Relaxed structures: MgCd

In MgCd, every Mg atom was replaced by Au or Tl. Each began in the structure of MgCd, and the atoms and the lattice relaxed within its symmetry.

MgCd (Pmma), relaxed in LDA (GPAW):
{"group": "Pmma", "cell": {"a": 4.832, "b": 3.155, "c": 5.096}, "sites": [["Cd", "2e", 0.25, 0, 0.8191], ["Mg", "2f", 0.25, 0.5, 0.3138]]}

MgCd (Pmma), relaxed in r2SCAN (VASP):
{"group": "Pmma", "cell": {"a": 4.936, "b": 3.226, "c": 5.233}, "sites": [["Cd", "2e", 0.25, 0, 0.819], ["Mg", "2f", 0.25, 0.5, 0.316]]}

MgCd (Pmma), relaxed in AM05 (SIESTA):
{"group": "Pmma", "cell": {"a": 4.959, "b": 3.208, "c": 5.199}, "sites": [["Cd", "2e", 0.25, 0, 0.8176], ["Mg", "2f", 0.25, 0.5, 0.3146]]}

AuCd (Pmma), relaxed in PBEsol (VASP):
{"group": "Pmma", "cell": {"a": 4.81, "b": 3.065, "c": 4.947}, "sites": [["Au", "2f", 0.25, 0.5, 0.3088], ["Cd", "2e", 0.25, 0, 0.8043]]}

AuCd (Pmma), relaxed in LDA (GPAW):
{"group": "Pmma", "cell": {"a": 4.744, "b": 3.042, "c": 4.882}, "sites": [["Au", "2f", 0.25, 0.5, 0.3065], ["Cd", "2e", 0.25, 0, 0.8033]]}

AuCd (Pmma), relaxed in r2SCAN (VASP):
{"group": "Pmma", "cell": {"a": 4.862, "b": 3.134, "c": 4.954}, "sites": [["Au", "2f", 0.25, 0.5, 0.2993], ["Cd", "2e", 0.25, 0, 0.7952]]}

AuCd (Pmma), relaxed in AM05 (SIESTA):
{"group": "Pmma", "cell": {"a": 4.806, "b": 3.145, "c": 4.859}, "sites": [["Au", "2f", 0.25, 0.5, 0.2901], ["Cd", "2e", 0.25, 0, 0.7872]]}

TlCd (started in P4/mmm), relaxed in AM05 (SIESTA):
{"group": "Cmmm", "cell": {"a": 4.709, "b": 4.718, "c": 4.574}, "sites": [["Cd", "2b", 0, 0.5, 0], ["Tl", "2d", 0, 0, 0.5]]}

AuCd (Pmma), held on the lattice of MgCd, relaxed in PBEsol (VASP):
{"group": "Pmma", "cell": {"a": 4.924, "b": 3.206, "c": 5.185}, "sites": [["Au", "2f", 0.25, 0.5, 0.31], ["Cd", "2e", 0.25, 0, 0.7992]]}

AuCd (Pmma), held on the lattice of MgCd, relaxed in LDA (GPAW):
{"group": "Pmma", "cell": {"a": 4.833, "b": 3.153, "c": 5.099}, "sites": [["Au", "2f", 0.25, 0.5, 0.3086], ["Cd", "2e", 0.25, 0, 0.8008]]}

AuCd (Pmma), held on the lattice of MgCd, relaxed in AM05 (SIESTA):
{"group": "Pmma", "cell": {"a": 4.958, "b": 3.209, "c": 5.196}, "sites": [["Au", "2f", 0.25, 0.5, 0.3004], ["Cd", "2e", 0.25, 0, 0.7939]]}
